Trigonal Mg4SSe2Te from first principles

Mg4SSe2Te was derived from Cd4SSe2Te (P3m1; itself made from CdSe by substitution) by replacing Cd by Hg, then replacing Hg by Mg.

We optimised the atoms and lattice with plane-wave PBEsol in our DFT code, keeping the symmetry. We then ran the hybrid HSE03 (our DFT code) on the result. For comparison we relaxed it with the machine-learned potential PET-OMAD-S.

Computing times, on virtual CPUs of a shared Intel Xeon (Granite Rapids) server
Method | k-points | One run
PBEsol (our DFT code) | 7×7×2 | 56 s on 1 CPU
r2SCAN (our DFT code) | 7×7×2 | 26 s on 1 CPU
HSE03 (our DFT code) | 4×4×1 | 2.1 min on 1 CPU
PET-OMAD-S | n/a | under 1 s on 1 CPU
One run is the wall time to compute the 8-atom cell from scratch, at fixed geometry with those k-points, plus any analysis of its bands, orbitals and charges, which differs between methods.

Spin-orbit coupling is left out of the properties listed below, though the crystal holds Te. The formation energy's elemental references include the S8 molecule.

data_Mg4SSe2Te
_symmetry_space_group_name_H-M 'P3m1'
_symmetry_Int_Tables_number 156
_cell_length_a 4.252
_cell_length_b 4.252
_cell_length_c 13.703
_cell_angle_alpha 90
_cell_angle_beta 90
_cell_angle_gamma 120
loop_
_atom_site_label
_atom_site_fract_x
_atom_site_fract_y
_atom_site_fract_z
S1 0.3333 0.6667 0.4517
Se1 0.3333 0.6667 0.9292
Se2 0 0 0.6839
Mg1 0.3333 0.6667 0.2736
Mg2 0 0 0.4959
Mg3 0.3333 0.6667 0.741
Mg4 0 0 0.9862
Te1 0 0 0.1901

Property | PBEsol | HSE03 | PET-OMAD-S
Band gap (eV) | 1.54 | 2.33 | n/a
Formation energy (eV/atom) | −1.145 | n/a | −1.145
Volume per atom (Å³) | 26.82 | n/a | 26.82
Bulk modulus (GPa) | 45 | n/a | 45

In PBEsol the gap is direct; the valence edge is mainly Te p. Local-orbital PBE in the program CP2K has no result, as it failed a test of convergence.

At 0 K, PBEsol finds no imaginary vibration at the zone centre.